Relaxed structures: TiTa2Nb2

In TiTa2Nb2, every Ti atom was replaced by V, Zr or Hf. Each began in the structure of TiTa2Nb2, and the atoms and the lattice relaxed within its symmetry.

TiTa2Nb2 (C2/m), relaxed in mBEEF (VASP):
{"group": "C2/m", "cell": {"a": 13.508, "b": 4.584, "c": 2.82, "beta": 98.45}, "sites": [["Nb", "4i", 0.0996, 0.5, 0.4203], ["Ta", "4i", 0.1999, 0, 0.7764], ["Ti", "2a", 0, 0, 0]]}

TiTa2Nb2 (C2/m), relaxed in HSE06 (our DFT code):
{"group": "C2/m", "cell": {"a": 13.514, "b": 4.64, "c": 2.865, "beta": 97.87}, "sites": [["Nb", "4i", 0.0979, 0.5, 0.4176], ["Ta", "4i", 0.2008, 0, 0.7589], ["Ti", "2a", 0, 0, 0]]}

TiTa2Nb2 (C2/m), relaxed in LDA (SIESTA):
{"group": "C2/m", "cell": {"a": 13.422, "b": 4.566, "c": 2.793, "beta": 98.35}, "sites": [["Nb", "4i", 0.0991, 0.5, 0.4149], ["Ta", "4i", 0.1993, 0, 0.7793], ["Ti", "2a", 0, 0, 0]]}

VTa2Nb2 (C2/m), relaxed in PBEsol (our DFT code):
{"group": "C2/m", "cell": {"a": 13.198, "b": 4.554, "c": 2.812, "beta": 97.96}, "sites": [["Nb", "4i", 0.0968, 0.5, 0.3921], ["Ta", "4i", 0.1964, 0, 0.7823], ["V", "2a", 0, 0, 0]]}

VTa2Nb2 (C2/m), relaxed in r2SCAN+SOC (our DFT code):
{"group": "C2/m", "cell": {"a": 13.25, "b": 4.592, "c": 2.844, "beta": 97.9}, "sites": [["Nb", "4i", 0.0967, 0.5, 0.3899], ["Ta", "4i", 0.1964, 0, 0.7773], ["V", "2a", 0, 0, 0]]}

VTa2Nb2 (C2/m), relaxed in HSE06 (our DFT code):
{"group": "C2/m", "cell": {"a": 12.835, "b": 4.668, "c": 2.87, "beta": 96.93}, "sites": [["Nb", "4i", 0.0953, 0.5, 0.3848], ["Ta", "4i", 0.1947, 0, 0.7742], ["V", "2a", 0, 0, 0]]}

VTa2Nb2 (C2/m), relaxed in LDA (SIESTA):
{"group": "C2/m", "cell": {"a": 13.097, "b": 4.522, "c": 2.786, "beta": 97.91}, "sites": [["Nb", "4i", 0.0972, 0.5, 0.3945], ["Ta", "4i", 0.1964, 0, 0.7838], ["V", "2a", 0, 0, 0]]}

ZrTa2Nb2 (C2/m), relaxed in PBEsol (our DFT code):
{"group": "C2/m", "cell": {"a": 13.849, "b": 4.655, "c": 2.872, "beta": 97.69}, "sites": [["Nb", "4i", 0.1043, 0.5, 0.422], ["Ta", "4i", 0.2039, 0, 0.7837], ["Zr", "2a", 0, 0, 0]]}

ZrTa2Nb2 (C2/m), relaxed in r2SCAN+SOC (our DFT code):
{"group": "C2/m", "cell": {"a": 13.945, "b": 4.691, "c": 2.915, "beta": 97.5}, "sites": [["Nb", "4i", 0.1041, 0.5, 0.4286], ["Ta", "4i", 0.2048, 0, 0.7768], ["Zr", "2a", 0, 0, 0]]}

ZrTa2Nb2 (C2/m), relaxed in HSE06 (our DFT code):
{"group": "C2/m", "cell": {"a": 13.854, "b": 4.664, "c": 2.948, "beta": 97.83}, "sites": [["Nb", "4i", 0.102, 0.5, 0.427], ["Ta", "4i", 0.2056, 0, 0.7645], ["Zr", "2a", 0, 0, 0]]}

ZrTa2Nb2 (C2/m), relaxed in LDA (SIESTA):
{"group": "C2/m", "cell": {"a": 13.767, "b": 4.608, "c": 2.851, "beta": 97.93}, "sites": [["Nb", "4i", 0.1048, 0.5, 0.4199], ["Ta", "4i", 0.2038, 0, 0.7854], ["Zr", "2a", 0, 0, 0]]}

HfTa2Nb2 (C2/m), relaxed in PBEsol (our DFT code):
{"group": "C2/m", "cell": {"a": 13.707, "b": 4.647, "c": 2.899, "beta": 98.09}, "sites": [["Hf", "2a", 0, 0, 0], ["Nb", "4i", 0.1021, 0.5, 0.4312], ["Ta", "4i", 0.2035, 0, 0.7752]]}

HfTa2Nb2 (C2/m), relaxed in mBEEF (VASP):
{"group": "C2/m", "cell": {"a": 13.685, "b": 4.608, "c": 2.898, "beta": 98.15}, "sites": [["Hf", "2a", 0, 0, 0], ["Nb", "4i", 0.1031, 0.5, 0.4335], ["Ta", "4i", 0.2033, 0, 0.7768]]}

HfTa2Nb2 (C2/m), relaxed in r2SCAN+SOC (our DFT code):
{"group": "C2/m", "cell": {"a": 13.813, "b": 4.689, "c": 2.928, "beta": 97.97}, "sites": [["Hf", "2a", 0, 0, 0], ["Nb", "4i", 0.102, 0.5, 0.4343], ["Ta", "4i", 0.2041, 0, 0.7668]]}

HfTa2Nb2 (C2/m), relaxed in HSE06 (our DFT code):
{"group": "C2/m", "cell": {"a": 13.793, "b": 4.68, "c": 2.944, "beta": 97.99}, "sites": [["Hf", "2a", 0, 0, 0], ["Nb", "4i", 0.1015, 0.5, 0.4342], ["Ta", "4i", 0.2048, 0, 0.7605]]}

HfTa2Nb2 (C2/m), relaxed in LDA (SIESTA):
{"group": "C2/m", "cell": {"a": 13.626, "b": 4.594, "c": 2.865, "beta": 98.17}, "sites": [["Hf", "2a", 0, 0, 0], ["Nb", "4i", 0.1023, 0.5, 0.4291], ["Ta", "4i", 0.2027, 0, 0.7796]]}

HfTa2Nb2 (C2/m), held on the lattice of TiTa2Nb2, relaxed in r2SCAN (our DFT code):
{"group": "C2/m", "cell": {"a": 13.624, "b": 4.641, "c": 2.852, "beta": 98.26}, "sites": [["Hf", "2a", 0, 0, 0], ["Nb", "4i", 0.1014, 0.5, 0.4313], ["Ta", "4i", 0.2032, 0, 0.772]]}

HfTa2Nb2 (C2/m), held on the lattice of TiTa2Nb2, relaxed in PBEsol (our DFT code):
{"group": "C2/m", "cell": {"a": 13.505, "b": 4.606, "c": 2.822, "beta": 98.36}, "sites": [["Hf", "2a", 0, 0, 0], ["Nb", "4i", 0.1015, 0.5, 0.4273], ["Ta", "4i", 0.2026, 0, 0.7783]]}

HfTa2Nb2 (C2/m), held on the lattice of TiTa2Nb2, relaxed in r2SCAN+SOC (our DFT code):
{"group": "C2/m", "cell": {"a": 13.565, "b": 4.652, "c": 2.855, "beta": 98.02}, "sites": [["Hf", "2a", 0, 0, 0], ["Nb", "4i", 0.1013, 0.5, 0.4313], ["Ta", "4i", 0.2034, 0, 0.7689]]}

HfTa2Nb2 (C2/m), held on the lattice of TiTa2Nb2, relaxed in HSE06 (our DFT code):
{"group": "C2/m", "cell": {"a": 13.518, "b": 4.64, "c": 2.865, "beta": 97.88}, "sites": [["Hf", "2a", 0, 0, 0], ["Nb", "4i", 0.1007, 0.5, 0.4311], ["Ta", "4i", 0.2041, 0, 0.7631]]}

HfTa2Nb2 (C2/m), held on the lattice of TiTa2Nb2, relaxed in LDA (SIESTA):
{"group": "C2/m", "cell": {"a": 13.423, "b": 4.566, "c": 2.793, "beta": 98.35}, "sites": [["Hf", "2a", 0, 0, 0], ["Nb", "4i", 0.1016, 0.5, 0.4252], ["Ta", "4i", 0.2021, 0, 0.7812]]}
